Relaxed structures: MgTiB4

The amount of C in MgTiB4 was varied, by putting it in place of one B atom in cells of 54, 24 and 6 atoms. In each cell the atoms and the lattice relaxed.

C substituting for B in MgTiB4 (P6/mmm), 2.78% C, relaxed in LDA (VASP):
{"group": "R3m", "cell": {"a": 8.992, "c": 20.164}, "sites": [["B", "3a", 0, 0, 0.0326], ["B", "3a", 0, 0, 0.189], ["B", "3a", 0, 0, 0.3666], ["B", "3a", 0, 0, 0.5224], ["B", "3a", 0, 0, 0.6989], ["B", "9b", 0.1072, 0.2144, 0.8558], ["B", "9b", 0.1107, 0.5553, 0.1888], ["B", "9b", 0.1108, 0.5554, 0.6997], ["B", "9b", 0.111, 0.2219, 0.3666], ["B", "9b", 0.111, 0.2221, 0.6995], ["B", "9b", 0.1111, 0.2222, 0.1894], ["B", "18c", 0.0001, 0.3336, 0.0332], ["B", "18c", 0.0026, 0.3354, 0.5226], ["C", "3a", 0, 0, 0.8547], ["Mg", "9b", 0.2215, 0.4429, 0.6123], ["Mg", "9b", 0.2221, 0.4443, 0.9446], ["Mg", "9b", 0.2222, 0.4443, 0.2776], ["Ti", "9b", 0.2219, 0.1109, 0.7769], ["Ti", "9b", 0.2221, 0.4442, 0.7777], ["Ti", "9b", 0.2222, 0.1111, 0.4447]]}

C substituting for B in MgTiB4 (P6/mmm), 6.25% C, relaxed in LDA (VASP):
{"group": "P3m1", "cell": {"a": 5.964, "c": 6.744}, "sites": [["B", "1a", 0, 0, 0.7624], ["B", "1b", "1/3", "2/3", 0.2338], ["B", "1b", "1/3", "2/3", 0.7649], ["B", "3d", 0.0015, 0.5008, 0.2353], ["B", "3d", 0.3248, 0.1624, 0.2355], ["B", "3d", 0.3337, 0.1668, 0.7644], ["B", "3d", 0.5002, 0.0003, 0.7654], ["C", "1a", 0, 0, 0.2334], ["Mg", "1c", "2/3", "1/3", 0.5009], ["Mg", "3d", 0.1676, 0.3351, 0.5033], ["Ti", "1c", "2/3", "1/3", 0.9997], ["Ti", "3d", 0.1665, 0.333, 0.9978]]}

C substituting for B in MgTiB4 (P6/mmm), 25% C, relaxed in LDA (VASP):
6
Lattice="2.9051 0 0 -1.4526 2.5159 0 0 0 6.8712" pbc="T T T"
B 0 1.677 1.646
C 1.453 0.839 1.658
Mg 0 0 3.495
B 1.453 0.839 5.225
B 0 1.677 5.213
Ti 0 0 6.813
